Trigonal Sn2C11Si from first principles

Sn2C11Si was derived from Sn2Ge11Si (R3m; itself made from Ge by substitution) by replacing Ge by C.

Structure relaxed by r2SCAN in the program VASP. Relaxed separately: PBEsol (VASP) and the machine-learned potential PET-MAD-S 1.6.

Computing times, on virtual CPUs of a shared Intel Xeon server
Method | k-points | One run
r2SCAN (VASP) | 12×12×12 | 2.3 min on 16 CPUs
PBEsol (VASP) | 12×12×12 | 2.8 min on 8 CPUs
PET-MAD-S 1.6 | n/a | under 1 s on 1 CPU
One run is the wall time to compute the 14-atom cell from scratch, at fixed geometry with those k-points, plus any analysis of its bands, orbitals and charges, which differs between methods.

An atom moved by 1.5 Å as the cell relaxed, so its bonds may not be those that it was built with. The cell's proportions changed by 24% as it relaxed. A machine-learned potential finds that this structure, once disturbed, distorts and gains at least 93 meV per atom. In a related crystal, the density of states within 0.4 eV of E_F still moved on a denser k-mesh. The formation energy's elemental references include diamond-cubic C. The density of states is a broadened average over interpolated bands, and can be 20% or more from the value at the Fermi level itself.

The crystal is trigonal (R3m). Its primitive cell in extended XYZ format, in Å:
14
Lattice="2.7227 0 0 -1.3614 -2.358 0 0 1.572 -19.6396" pbc="T T T"
Si 0 -1.572 -4.387
C 0 0 -1.606
C 1.361 -0.786 -2.083
C 1.361 -0.786 -3.636
C 0 -1.572 -6.288
C 0 0 -6.798
C 0 0 -8.332
C 1.361 -0.786 -8.843
C 1.361 -0.786 -10.377
C 1.361 0.786 -10.887
C 1.361 0.786 -12.438
C 0 0 -12.906
Sn 0 0 -15.216
Sn 1.361 -0.786 -18.952

Property | r2SCAN | PBEsol | PET-MAD-S 1.6
Formation energy (eV/atom) | 0.576 | 0.547 | 0.579
Volume per atom (Å³) | 9.01 | 8.82 | 8.99
Density of states within 0.4 eV of E_F (states/eV per atom) | 0.06 | 0.07 | n/a

It has no band gap in r2SCAN, and the states at the Fermi level are mainly Sn p and Sn s.

At 0 K, PET-MAD-S 1.6 finds it unstable against strain. In r2SCAN it is unstable against its elements.